Relaxed structures: Li2ZrF6

Biaxial strain was applied to Li2ZrF6 in the (0001) plane. Positive strain is tensile. The atoms and the rest of the lattice relaxed, so that the only stress is the imposed one.

Li2ZrF6 (P-31m), relaxed in SCAN (GPAW):
{"group": "P-31m", "cell": {"a": 4.949, "c": 4.617}, "sites": [["F", "6k", 0, 0.3289, 0.2564], ["Li", "2d", "1/3", "2/3", 0.5], ["Zr", "1a", 0, 0, 0]]}

Li2ZrF6 (P-31m), -1% biaxial strain in the (0001) plane, relaxed in PBEsol (Quantum ESPRESSO):
{"group": "P-31m", "cell": {"a": 4.923, "c": 4.672}, "sites": [["F", "6k", 0, 0.3298, 0.256], ["Li", "2d", "1/3", "2/3", 0.5], ["Zr", "1a", 0, 0, 0]]}

Li2ZrF6 (P-31m), -1% biaxial strain in the (0001) plane, relaxed in SCAN (GPAW):
{"group": "P-31m", "cell": {"a": 4.899, "c": 4.655}, "sites": [["F", "6k", 0, 0.3302, 0.2564], ["Li", "2d", "1/3", "2/3", 0.5], ["Zr", "1a", 0, 0, 0]]}

Li2ZrF6 (P-31m), -0.5% biaxial strain in the (0001) plane, relaxed in PBEsol (Quantum ESPRESSO):
{"group": "P-31m", "cell": {"a": 4.948, "c": 4.655}, "sites": [["F", "6k", 0, 0.329, 0.256], ["Li", "2d", "1/3", "2/3", 0.5], ["Zr", "1a", 0, 0, 0]]}

Li2ZrF6 (P-31m), -0.5% biaxial strain in the (0001) plane, relaxed in SCAN (GPAW):
{"group": "P-31m", "cell": {"a": 4.924, "c": 4.636}, "sites": [["F", "6k", 0, 0.3296, 0.2564], ["Li", "2d", "1/3", "2/3", 0.5], ["Zr", "1a", 0, 0, 0]]}

Li2ZrF6 (P-31m), +0.5% biaxial strain in the (0001) plane, relaxed in PBEsol (Quantum ESPRESSO):
{"group": "P-31m", "cell": {"a": 4.998, "c": 4.62}, "sites": [["F", "6k", 0, 0.3273, 0.2561], ["Li", "2d", "1/3", "2/3", 0.5], ["Zr", "1a", 0, 0, 0]]}

Li2ZrF6 (P-31m), +0.5% biaxial strain in the (0001) plane, relaxed in SCAN (GPAW):
{"group": "P-31m", "cell": {"a": 4.973, "c": 4.599}, "sites": [["F", "6k", 0, 0.3281, 0.2563], ["Li", "2d", "1/3", "2/3", 0.5], ["Zr", "1a", 0, 0, 0]]}

Li2ZrF6 (P-31m), +1% biaxial strain in the (0001) plane, relaxed in PBEsol (Quantum ESPRESSO) (doubtful):
{"group": "P-31m", "cell": {"a": 5.023, "c": 4.603}, "sites": [["F", "6k", 0, 0.3265, 0.2562], ["Li", "2d", "1/3", "2/3", 0.5], ["Zr", "1a", 0, 0, 0]]}

Li2ZrF6 (P-31m), +1% biaxial strain in the (0001) plane, relaxed in SCAN (GPAW):
{"group": "P-31m", "cell": {"a": 4.998, "c": 4.592}, "sites": [["F", "6k", 0, 0.327, 0.2564], ["Li", "2d", "1/3", "2/3", 0.5], ["Zr", "1a", 0, 0, 0]]}

Li2ZrF6 (P-31m), +1% biaxial strain in the (0001) plane, other dimensions held, relaxed in PBEsol (Quantum ESPRESSO) (doubtful):
{"group": "P-31m", "cell": {"a": 5.023, "c": 4.637}, "sites": [["F", "6k", 0, 0.3259, 0.2557], ["Li", "2d", "1/3", "2/3", 0.5], ["Zr", "1a", 0, 0, 0]]}

Li2ZrF6 (P-31m), +1% biaxial strain in the (0001) plane, other dimensions held, relaxed in SCAN (GPAW):
{"group": "P-31m", "cell": {"a": 4.998, "c": 4.616}, "sites": [["F", "6k", 0, 0.3268, 0.2557], ["Li", "2d", "1/3", "2/3", 0.5], ["Zr", "1a", 0, 0, 0]]}
